Crystal record: Au2Ag2Sn3 (Amm2)

This crystal was derived from Ni2Cu2Sn3 (Cm; itself made from Cu by substitution) by replacing Cu by Ag, then replacing Ni by Au.

The geometry is from PBEsol (our DFT code, 420 eV cutoff) under symmetry constraints. Values from the machine-learned potential PET-OMat-S follow a separate relaxation.

Computing times, on virtual CPUs of a shared AMD EPYC server
Method | k-points | One run
PBEsol (our DFT code) | 9×9×9 | 1.9 min on 1 CPU
MVS (VASP) | 9×9×9 | not given
r2SCAN (VASP) | 9×9×9 | not given
HSE06 (our DFT code) | 7×7×7 | 1.9 min on 8 CPUs
HSE03 (our DFT code) | 7×7×7 | 84 s on 8 CPUs
PET-OMat-S | n/a | under 1 s on 1 CPU
One run is the wall time to compute the 7-atom cell from scratch, at fixed geometry with those k-points, plus any analysis of its bands, orbitals and charges, which differs between methods.

The density of states is a broadened average over interpolated bands, and can be 20% or more from the value at the Fermi level itself.

{"space_group": "Amm2 (No. 38)", "abc_angstrom": [4.127, 4.185, 17.296], "angles": [90, 90, 90], "sites": [["Au", "2a", 0, 0, 0.3799], ["Au", "2b", 0.5, 0, 0.8765], ["Ag", "2a", 0, 0, 0.1424], ["Ag", "2b", 0.5, 0, 0.2552], ["Sn", "2a", 0, 0, 0.9858], ["Sn", "2b", 0.5, 0, 0.6025], ["Sn", "2a", 0, 0, 0.7577]]}

Method | Formation energy (eV/atom) | Volume per atom (Å³) | Density of states at E_F (states/eV per atom)
PBEsol | −0.005 | 21.34 | 0.36
PET-OMat-S | −0.005 | 22.88 | n/a

It has no band gap in PBEsol. It has none in HSE06 or HSE03 either.

At 0 K, PET-OMat-S finds almost no stiffness against one strain.